Computed properties of VHfCN (P4/nmm)

This crystal was built from VTiCN (P4/nmm; itself made from TiN by substitution) by replacing Ti by Hf.

Method
Structure relaxed by PBEsol in our DFT code. Also run on that structure: the hybrid HSE06 (our DFT code) and the hybrid HISS+SOC (our DFT code). Relaxed separately: the machine-learned potential MACE-MPA-0.

Computing times, on virtual CPUs of a shared AMD EPYC server
Method | k-points | One run
PBEsol (our DFT code) | 14×14×5 | 52 s on 1 CPU
r2SCAN (our DFT code) | 14×14×5 | 73 s on 1 CPU
HSE06 (our DFT code) | 11×11×4 | 66 s on 6 CPUs
HISS+SOC (our DFT code) | 11×11×4 | 3.8 min on 16 CPUs
MACE-MPA-0 | n/a | under 1 s on 1 CPU
PBEsol+DMFT (w2dynamics) | 16×16×6 | not given
One run is the wall time to compute the 8-atom cell from scratch, at fixed geometry with those k-points, plus any analysis of its bands, orbitals and charges, which differs between methods. DMFT's k-points and times are for primitive cells, which can have fewer atoms, and one run covers its bands and all the iterations of its loop.

The formation energy's elemental references include diamond-cubic C. HSE06 tends to make a metal's bands too wide and its moments too large, so a GGA is often nearer to measurement. HISS+SOC tends to make a metal's bands too wide and its moments too large, so a GGA is often nearer to measurement. HISS is a doubly range-separated hybrid on PBE, with exact exchange only at middle range. The density of states is a broadened average over interpolated bands, and can be 20% or more from the value at the Fermi level itself.

Properties
Property | Method and value
Formation energy (eV/atom) | PBEsol gives −1.152, MACE-MPA-0 gives −1.085
Volume per atom (Å³) | PBEsol gives 10.37, MACE-MPA-0 gives 10.70
Bulk modulus (GPa) | PBEsol gives 270, MACE-MPA-0 gives 260
Density of states at E_F (states/eV per atom) | PBEsol gives 0.44, HSE06 gives 0.29, HISS+SOC gives 0.27
Shear modulus (GPa) | PBEsol gives 171, MACE-MPA-0 gives 128
Debye temperature from elasticity (K) | PBEsol gives 619, MACE-MPA-0 gives 542
Highest phonon at Γ (cm⁻¹) | PBEsol gives 740, MACE-MPA-0 gives 666

It has no band gap in PBEsol, and the states at the Fermi level are mainly V d. It has none in HSE06 or HISS+SOC either. Dynamical mean-field theory (PBEsol+DMFT in w2dynamics; U = 5.8 eV and J = 0.64 eV on V d; a static U of 6 eV on N p) describes the paramagnet at 600 K. Such results depend on U and J, and some true Mott insulators stay metals. The paramagnet is a Fermi liquid. It has a mass enhancement of 1.2 and no large unscreened d moment.

Stability
At 0 K, PBEsol finds an imaginary vibration in a supercell of 256 atoms, which may only come from too few k-points, though PBEsol in the program VASP finds no imaginary vibration at the zone centre.

Structure
The crystal is tetragonal, P4/nmm (No. 129, origin choice 1), with a = 3.062 Å, c = 8.853 Å. Its sites are C 2c (0, 1/2, 0.387); N 2c (1/2, 0, 0.123); Hf 2c (0, 1/2, 0.143); V 2c (1/2, 0, 0.393).